Relaxed structures: Sn5GeSi3C

Biaxial strain was applied to Sn5GeSi3C in the (001) plane. Positive strain is tensile. Indices refer to the conventional cell of the ordered crystal (Cm). The atoms and the rest of the lattice relaxed, so that the only stress is the imposed one.

Sn5GeSi3C (Cm), relaxed in SOGGA (VASP):
{"group": "Cm", "cell": {"a": 21.319, "b": 4.084, "c": 5.796, "beta": 105.53}, "sites": [["C", "2a", 0.2967, 0, 0.5606], ["Ge", "2a", 0.0004, 0, 0.4457], ["Si", "2a", 0.103, 0, 0.3541], ["Si", "2a", 0.2122, 0.5, 0.9714], ["Si", "2a", 0.3961, 0.5, 0.16], ["Sn", "2a", 0.1049, 0.5, 0.0907], ["Sn", "2a", 0.2104, 0, 0.7014], ["Sn", "2a", 0.3027, 0.5, 0.374], ["Sn", "2a", 0.3807, 0, 0.8784], ["Sn", "2a", 0.4928, 0, 0.7137]]}

Sn5GeSi3C (Cm), relaxed in HSE12 (our DFT code):
{"group": "Cm", "cell": {"a": 21.393, "b": 4.103, "c": 5.815, "beta": 105.59}, "sites": [["C", "2a", 0.203, 0.5, 0.4373], ["Ge", "2a", 0.4997, 0.5, 0.5501], ["Si", "2a", 0.1034, 0, 0.8418], ["Si", "2a", 0.2895, 0, 0.0305], ["Si", "2a", 0.3972, 0.5, 0.646], ["Sn", "2a", 0.0064, 0.5, 0.2862], ["Sn", "2a", 0.1182, 0.5, 0.122], ["Sn", "2a", 0.1976, 0, 0.6323], ["Sn", "2a", 0.2895, 0.5, 0.298], ["Sn", "2a", 0.3957, 0, 0.9059]]}

Sn5GeSi3C (Cm), relaxed in LDA (CP2K):
{"group": "Cm", "cell": {"a": 21.107, "b": 4.047, "c": 5.735, "beta": 105.58}, "sites": [["C", "2a", 0.2028, 0.5, 0.4373], ["Ge", "2a", 0.4998, 0.5, 0.5499], ["Si", "2a", 0.1038, 0, 0.8422], ["Si", "2a", 0.2893, 0, 0.0306], ["Si", "2a", 0.3971, 0.5, 0.6456], ["Sn", "2a", 0.0064, 0.5, 0.2847], ["Sn", "2a", 0.1178, 0.5, 0.1222], ["Sn", "2a", 0.1977, 0, 0.6318], ["Sn", "2a", 0.2894, 0.5, 0.2982], ["Sn", "2a", 0.3958, 0, 0.9075]]}

Sn5GeSi3C (Cm), -1.5% biaxial strain in the (001) plane, relaxed in r2SCAN (our DFT code):
{"group": "Cm", "cell": {"a": 21.154, "b": 4.061, "c": 5.906, "beta": 105.46}, "sites": [["C", "2a", 0.297, 0, 0.563], ["Ge", "2a", 0.0001, 0, 0.4472], ["Si", "2a", 0.1028, 0, 0.3538], ["Si", "2a", 0.2115, 0.5, 0.9712], ["Si", "2a", 0.3965, 0.5, 0.1585], ["Sn", "2a", 0.1043, 0.5, 0.093], ["Sn", "2a", 0.2097, 0, 0.7022], ["Sn", "2a", 0.3024, 0.5, 0.3695], ["Sn", "2a", 0.3818, 0, 0.8784], ["Sn", "2a", 0.4939, 0, 0.7131]]}

Sn5GeSi3C (Cm), -1.5% biaxial strain in the (001) plane, relaxed in PBEsol (our DFT code):
{"group": "Cm", "cell": {"a": 21.079, "b": 4.042, "c": 5.894, "beta": 105.44}, "sites": [["C", "2a", 0.2969, 0, 0.5621], ["Ge", "2a", 0, 0, 0.4448], ["Si", "2a", 0.1032, 0, 0.3537], ["Si", "2a", 0.2127, 0.5, 0.9724], ["Si", "2a", 0.3958, 0.5, 0.1589], ["Sn", "2a", 0.1047, 0.5, 0.0907], ["Sn", "2a", 0.2098, 0, 0.702], ["Sn", "2a", 0.3026, 0.5, 0.3738], ["Sn", "2a", 0.3811, 0, 0.8782], ["Sn", "2a", 0.4934, 0, 0.7133]]}

Sn5GeSi3C (Cm), -1.5% biaxial strain in the (001) plane, relaxed in SOGGA (VASP):
{"group": "Cm", "cell": {"a": 20.999, "b": 4.022, "c": 5.873, "beta": 105.43}, "sites": [["C", "2a", 0.2967, 0, 0.5616], ["Ge", "2a", 0, 0, 0.4434], ["Si", "2a", 0.1033, 0, 0.3536], ["Si", "2a", 0.2134, 0.5, 0.9733], ["Si", "2a", 0.3955, 0.5, 0.1596], ["Sn", "2a", 0.1049, 0.5, 0.0893], ["Sn", "2a", 0.2097, 0, 0.7017], ["Sn", "2a", 0.3027, 0.5, 0.376], ["Sn", "2a", 0.3806, 0, 0.8783], ["Sn", "2a", 0.4931, 0, 0.7131]]}

Sn5GeSi3C (Cm), -1.5% biaxial strain in the (001) plane, relaxed in HSE06 (our DFT code):
{"group": "Cm", "cell": {"a": 21.117, "b": 4.051, "c": 5.895, "beta": 105.47}, "sites": [["C", "2a", 0.2971, 0, 0.5629], ["Ge", "2a", 0.0001, 0, 0.4475], ["Si", "2a", 0.1031, 0, 0.3539], ["Si", "2a", 0.2115, 0.5, 0.9712], ["Si", "2a", 0.3962, 0.5, 0.1582], ["Sn", "2a", 0.1043, 0.5, 0.0927], ["Sn", "2a", 0.21, 0, 0.7021], ["Sn", "2a", 0.3024, 0.5, 0.37], ["Sn", "2a", 0.3816, 0, 0.8779], ["Sn", "2a", 0.4938, 0, 0.7135]]}

Sn5GeSi3C (Cm), -1.5% biaxial strain in the (001) plane, relaxed in HSE12 (our DFT code):
{"group": "Cm", "cell": {"a": 21.073, "b": 4.041, "c": 5.878, "beta": 105.46}, "sites": [["C", "2a", 0.2971, 0, 0.5629], ["Ge", "2a", 0.0001, 0, 0.4486], ["Si", "2a", 0.1031, 0, 0.3538], ["Si", "2a", 0.2113, 0.5, 0.971], ["Si", "2a", 0.3963, 0.5, 0.158], ["Sn", "2a", 0.1041, 0.5, 0.0932], ["Sn", "2a", 0.21, 0, 0.7021], ["Sn", "2a", 0.3024, 0.5, 0.369], ["Sn", "2a", 0.3817, 0, 0.8779], ["Sn", "2a", 0.4938, 0, 0.7134]]}

Sn5GeSi3C (Cm), -1.5% biaxial strain in the (001) plane, relaxed in LDA (CP2K):
{"group": "Cm", "cell": {"a": 20.79, "b": 3.987, "c": 5.8, "beta": 105.45}, "sites": [["C", "2a", 0.2028, 0.5, 0.4371], ["Ge", "2a", 0, 0, 0.5512], ["Si", "2a", 0.1041, 0, 0.8424], ["Si", "2a", 0.2886, 0, 0.0292], ["Si", "2a", 0.3969, 0.5, 0.6458], ["Sn", "2a", 0.0062, 0.5, 0.2851], ["Sn", "2a", 0.1179, 0.5, 0.1223], ["Sn", "2a", 0.1977, 0, 0.6307], ["Sn", "2a", 0.2899, 0.5, 0.298], ["Sn", "2a", 0.396, 0, 0.9083]]}

Sn5GeSi3C (Cm), -3% biaxial strain in the (001) plane, relaxed in r2SCAN (our DFT code):
{"group": "Cm", "cell": {"a": 20.832, "b": 4.0, "c": 5.972, "beta": 105.3}, "sites": [["C", "2a", 0.2971, 0, 0.5636], ["Ge", "2a", 0.4998, 0.5, 0.4456], ["Si", "2a", 0.1031, 0, 0.3537], ["Si", "2a", 0.2123, 0.5, 0.9727], ["Si", "2a", 0.3962, 0.5, 0.1583], ["Sn", "2a", 0.1041, 0.5, 0.092], ["Sn", "2a", 0.209, 0, 0.7025], ["Sn", "2a", 0.3024, 0.5, 0.3708], ["Sn", "2a", 0.3818, 0, 0.8783], ["Sn", "2a", 0.4942, 0, 0.7125]]}

Sn5GeSi3C (Cm), -3% biaxial strain in the (001) plane, relaxed in PBEsol (our DFT code):
{"group": "Cm", "cell": {"a": 20.758, "b": 3.981, "c": 5.967, "beta": 105.27}, "sites": [["C", "2a", 0.2969, 0, 0.5631], ["Ge", "2a", 0.4997, 0.5, 0.4424], ["Si", "2a", 0.1036, 0, 0.3534], ["Si", "2a", 0.2138, 0.5, 0.9744], ["Si", "2a", 0.3953, 0.5, 0.1586], ["Sn", "2a", 0.1046, 0.5, 0.0893], ["Sn", "2a", 0.2091, 0, 0.7024], ["Sn", "2a", 0.3025, 0.5, 0.3758], ["Sn", "2a", 0.3809, 0, 0.878], ["Sn", "2a", 0.4937, 0, 0.7126]]}

Sn5GeSi3C (Cm), -3% biaxial strain in the (001) plane, relaxed in SOGGA (VASP):
{"group": "Cm", "cell": {"a": 20.679, "b": 3.961, "c": 5.949, "beta": 105.25}, "sites": [["C", "2a", 0.2968, 0, 0.5627], ["Ge", "2a", 0.4997, 0.5, 0.4409], ["Si", "2a", 0.1038, 0, 0.3532], ["Si", "2a", 0.2147, 0.5, 0.9754], ["Si", "2a", 0.395, 0.5, 0.1592], ["Sn", "2a", 0.1048, 0.5, 0.0878], ["Sn", "2a", 0.2089, 0, 0.7023], ["Sn", "2a", 0.3026, 0.5, 0.3781], ["Sn", "2a", 0.3804, 0, 0.8781], ["Sn", "2a", 0.4933, 0, 0.7123]]}

Sn5GeSi3C (Cm), -3% biaxial strain in the (001) plane, relaxed in HSE06 (our DFT code):
{"group": "Cm", "cell": {"a": 20.796, "b": 3.989, "c": 5.96, "beta": 105.31}, "sites": [["C", "2a", 0.2971, 0, 0.5634], ["Ge", "2a", 0.4998, 0.5, 0.4458], ["Si", "2a", 0.1035, 0, 0.3538], ["Si", "2a", 0.2125, 0.5, 0.9728], ["Si", "2a", 0.3959, 0.5, 0.158], ["Sn", "2a", 0.1041, 0.5, 0.0915], ["Sn", "2a", 0.2094, 0, 0.7024], ["Sn", "2a", 0.3024, 0.5, 0.3716], ["Sn", "2a", 0.3815, 0, 0.8778], ["Sn", "2a", 0.494, 0, 0.713]]}

Sn5GeSi3C (Cm), -3% biaxial strain in the (001) plane, relaxed in HSE12 (our DFT code):
{"group": "Cm", "cell": {"a": 20.752, "b": 3.98, "c": 5.944, "beta": 105.31}, "sites": [["C", "2a", 0.2972, 0, 0.5633], ["Ge", "2a", 0.4999, 0.5, 0.4468], ["Si", "2a", 0.1034, 0, 0.3537], ["Si", "2a", 0.2122, 0.5, 0.9726], ["Si", "2a", 0.396, 0.5, 0.1579], ["Sn", "2a", 0.1039, 0.5, 0.0919], ["Sn", "2a", 0.2094, 0, 0.7024], ["Sn", "2a", 0.3024, 0.5, 0.3706], ["Sn", "2a", 0.3816, 0, 0.8778], ["Sn", "2a", 0.494, 0, 0.7129]]}

Sn5GeSi3C (Cm), -3% biaxial strain in the (001) plane, relaxed in LDA (CP2K):
{"group": "Cm", "cell": {"a": 20.473, "b": 3.926, "c": 5.865, "beta": 105.27}, "sites": [["C", "2a", 0.2973, 0, 0.5635], ["Ge", "2a", 0.4997, 0.5, 0.4471], ["Si", "2a", 0.1035, 0, 0.3541], ["Si", "2a", 0.2123, 0.5, 0.9725], ["Si", "2a", 0.3957, 0.5, 0.1573], ["Sn", "2a", 0.1038, 0.5, 0.0907], ["Sn", "2a", 0.2094, 0, 0.7024], ["Sn", "2a", 0.3023, 0.5, 0.3706], ["Sn", "2a", 0.382, 0, 0.8775], ["Sn", "2a", 0.4941, 0, 0.7143]]}

Sn5GeSi3C (Cm), -4.5% biaxial strain in the (001) plane, relaxed in r2SCAN (our DFT code):
{"group": "Cm", "cell": {"a": 20.51, "b": 3.938, "c": 6.04, "beta": 105.09}, "sites": [["C", "2a", 0.2972, 0, 0.5643], ["Ge", "2a", 0.4995, 0.5, 0.4436], ["Si", "2a", 0.1036, 0, 0.3537], ["Si", "2a", 0.2133, 0.5, 0.9744], ["Si", "2a", 0.3959, 0.5, 0.158], ["Sn", "2a", 0.1038, 0.5, 0.0907], ["Sn", "2a", "5/24", 0, 0.7029], ["Sn", "2a", 0.3023, 0.5, 0.3723], ["Sn", "2a", 0.3816, 0, 0.8781], ["Sn", "2a", 0.4945, 0, 0.712]]}

Sn5GeSi3C (Cm), -4.5% biaxial strain in the (001) plane, relaxed in PBEsol (our DFT code):
{"group": "Cm", "cell": {"a": 20.437, "b": 3.919, "c": 6.043, "beta": 104.98}, "sites": [["C", "2a", 0.203, 0.5, 0.4355], ["Ge", "2a", 0.0007, 0, 0.5606], ["Si", "2a", 0.1052, 0, 0.8418], ["Si", "2a", 0.2849, 0, 0.0235], ["Si", "2a", 0.3958, 0.5, 0.6467], ["Sn", "2a", 0.006, 0.5, 0.2881], ["Sn", "2a", 0.1194, 0.5, 0.1223], ["Sn", "2a", 0.1976, 0, 0.6224], ["Sn", "2a", 0.2918, 0.5, 0.2969], ["Sn", "2a", 0.3956, 0, 0.9123]]}

Sn5GeSi3C (Cm), -4.5% biaxial strain in the (001) plane, relaxed in SOGGA (VASP):
{"group": "Cm", "cell": {"a": 20.36, "b": 3.9, "c": 6.027, "beta": 104.9}, "sites": [["C", "2a", 0.2968, 0, 0.5645], ["Ge", "2a", 0.4994, 0.5, 0.4378], ["Si", "2a", 0.1046, 0, 0.3531], ["Si", "2a", 0.216, 0.5, 0.9777], ["Si", "2a", 0.3947, 0.5, 0.1589], ["Sn", "2a", 0.1044, 0.5, 0.086], ["Sn", "2a", 0.2079, 0, 0.7032], ["Sn", "2a", 0.3025, 0.5, 0.3795], ["Sn", "2a", 0.3801, 0, 0.8779], ["Sn", "2a", 0.4937, 0, 0.7114]]}

Sn5GeSi3C (Cm), -4.5% biaxial strain in the (001) plane, relaxed in HSE06 (our DFT code):
{"group": "Cm", "cell": {"a": 20.474, "b": 3.927, "c": 6.025, "beta": 105.1}, "sites": [["C", "2a", 0.2028, 0.5, 0.4359], ["Ge", "2a", 0.0004, 0, 0.5559], ["Si", "2a", 0.1044, 0, 0.8423], ["Si", "2a", 0.2866, 0, 0.0255], ["Si", "2a", 0.3961, 0.5, 0.6464], ["Sn", "2a", 0.0057, 0.5, 0.2876], ["Sn", "2a", 0.1187, 0.5, 0.1223], ["Sn", "2a", 0.1976, 0, 0.6271], ["Sn", "2a", 0.2914, 0.5, 0.2972], ["Sn", "2a", 0.3962, 0, 0.9097]]}

Sn5GeSi3C (Cm), -4.5% biaxial strain in the (001) plane, relaxed in HSE12 (our DFT code):
{"group": "Cm", "cell": {"a": 20.431, "b": 3.918, "c": 6.011, "beta": 105.11}, "sites": [["C", "2a", 0.2972, 0, 0.564], ["Ge", "2a", 0.4996, 0.5, 0.4447], ["Si", "2a", 0.1039, 0, 0.3537], ["Si", "2a", 0.2132, 0.5, 0.9744], ["Si", "2a", 0.3957, 0.5, 0.1576], ["Sn", "2a", 0.1037, 0.5, 0.0904], ["Sn", "2a", 0.2087, 0, 0.7027], ["Sn", "2a", 0.3023, 0.5, 0.3724], ["Sn", "2a", 0.3814, 0, 0.8776], ["Sn", "2a", 0.4943, 0, 0.7125]]}

Sn5GeSi3C (Cm), -4.5% biaxial strain in the (001) plane, relaxed in LDA (CP2K):
{"group": "Cm", "cell": {"a": 20.157, "b": 3.866, "c": 5.935, "beta": 104.98}, "sites": [["C", "2a", 0.2973, 0, 0.5645], ["Ge", "2a", 0.4994, 0.5, 0.4445], ["Si", "2a", 0.104, 0, 0.3542], ["Si", "2a", 0.2134, 0.5, 0.9746], ["Si", "2a", 0.3954, 0.5, 0.157], ["Sn", "2a", 0.1035, 0.5, 0.0894], ["Sn", "2a", 0.2086, 0, 0.7028], ["Sn", "2a", 0.3022, 0.5, 0.3722], ["Sn", "2a", 0.3818, 0, 0.8771], ["Sn", "2a", 0.4944, 0, 0.7138]]}

Sn5GeSi3C (Cm), -4.5% biaxial strain in the (001) plane, other dimensions held, relaxed in r2SCAN (our DFT code):
{"group": "Cm", "cell": {"a": 20.51, "b": 3.938, "c": 5.822, "beta": 104.91}, "sites": [["C", "2a", 0.2968, 0, 0.5612], ["Ge", "2a", 0.5, 0.5, 0.4445], ["Si", "2a", 0.1034, 0, 0.3539], ["Si", "2a", 0.2134, 0.5, 0.9743], ["Si", "2a", 0.3964, 0.5, 0.1594], ["Sn", "2a", 0.1042, 0.5, 0.0896], ["Sn", "2a", 0.2084, 0, 0.702], ["Sn", "2a", 0.3027, 0.5, 0.3731], ["Sn", "2a", 0.381, 0, 0.8787], ["Sn", "2a", 0.4937, 0, 0.7134]]}

Sn5GeSi3C (Cm), -4.5% biaxial strain in the (001) plane, other dimensions held, relaxed in PBEsol (our DFT code):
{"group": "Cm", "cell": {"a": 20.437, "b": 3.919, "c": 5.802, "beta": 104.89}, "sites": [["C", "2a", 0.2035, 0.5, 0.4392], ["Ge", "2a", 0, 0, 0.5587], ["Si", "2a", 0.1045, 0, 0.8398], ["Si", "2a", 0.2849, 0, 0.0238], ["Si", "2a", 0.3961, 0.5, 0.6471], ["Sn", "2a", 0.0071, 0.5, 0.2867], ["Sn", "2a", 0.12, 0.5, 0.121], ["Sn", "2a", 0.1971, 0, 0.6213], ["Sn", "2a", 0.2917, 0.5, 0.2981], ["Sn", "2a", 0.3953, 0, 0.9142]]}

Sn5GeSi3C (Cm), -4.5% biaxial strain in the (001) plane, other dimensions held, relaxed in SOGGA (VASP):
{"group": "Cm", "cell": {"a": 20.36, "b": 3.9, "c": 5.778, "beta": 104.87}, "sites": [["C", "2a", 0.2963, 0, 0.5606], ["Ge", "2a", 0.0001, 0, 0.4394], ["Si", "2a", 0.1041, 0, 0.3521], ["Si", "2a", 0.2162, 0.5, 0.9775], ["Si", "2a", 0.3953, 0.5, 0.1613], ["Sn", "2a", 0.1051, 0.5, 0.0834], ["Sn", "2a", 0.208, 0, 0.7017], ["Sn", "2a", 0.3031, 0.5, 0.3817], ["Sn", "2a", 0.3793, 0, 0.8794], ["Sn", "2a", 0.4925, 0, 0.7129]]}

Sn5GeSi3C (Cm), -4.5% biaxial strain in the (001) plane, other dimensions held, relaxed in HSE06 (our DFT code):
{"group": "Cm", "cell": {"a": 20.474, "b": 3.927, "c": 5.811, "beta": 104.92}, "sites": [["C", "2a", 0.2032, 0.5, 0.4389], ["Ge", "2a", 0.5, 0.5, 0.5556], ["Si", "2a", 0.104, 0, 0.8408], ["Si", "2a", 0.2864, 0, 0.0254], ["Si", "2a", 0.3962, 0.5, 0.6462], ["Sn", "2a", 0.0065, 0.5, 0.2863], ["Sn", "2a", 0.1194, 0.5, 0.1217], ["Sn", "2a", 0.1973, 0, 0.6259], ["Sn", "2a", 0.2912, 0.5, 0.298], ["Sn", "2a", 0.3958, 0, 0.9113]]}

Sn5GeSi3C (Cm), -4.5% biaxial strain in the (001) plane, other dimensions held, relaxed in HSE12 (our DFT code):
{"group": "Cm", "cell": {"a": 20.431, "b": 3.918, "c": 5.797, "beta": 104.91}, "sites": [["C", "2a", 0.2969, 0, 0.5611], ["Ge", "2a", 0.0001, 0, 0.4455], ["Si", "2a", 0.1037, 0, 0.3539], ["Si", "2a", 0.2133, 0.5, 0.9743], ["Si", "2a", 0.3962, 0.5, 0.159], ["Sn", "2a", 0.104, 0.5, 0.0894], ["Sn", "2a", 0.2088, 0, 0.702], ["Sn", "2a", 0.3027, 0.5, 0.373], ["Sn", "2a", 0.3808, 0, 0.8783], ["Sn", "2a", 0.4935, 0, 0.7136]]}

Sn5GeSi3C (Cm), -4.5% biaxial strain in the (001) plane, other dimensions held, relaxed in LDA (CP2K):
{"group": "Cm", "cell": {"a": 20.157, "b": 3.866, "c": 5.717, "beta": 104.91}, "sites": [["C", "2a", 0.297, 0, 0.5612], ["Ge", "2a", 0.4999, 0.5, 0.446], ["Si", "2a", 0.1038, 0, 0.3545], ["Si", "2a", 0.2132, 0.5, 0.9741], ["Si", "2a", 0.3959, 0.5, 0.1584], ["Sn", "2a", 0.1037, 0.5, 0.0884], ["Sn", "2a", 0.2089, 0, 0.702], ["Sn", "2a", 0.3026, 0.5, 0.3724], ["Sn", "2a", 0.3814, 0, 0.8779], ["Sn", "2a", 0.4936, 0, 0.715]]}
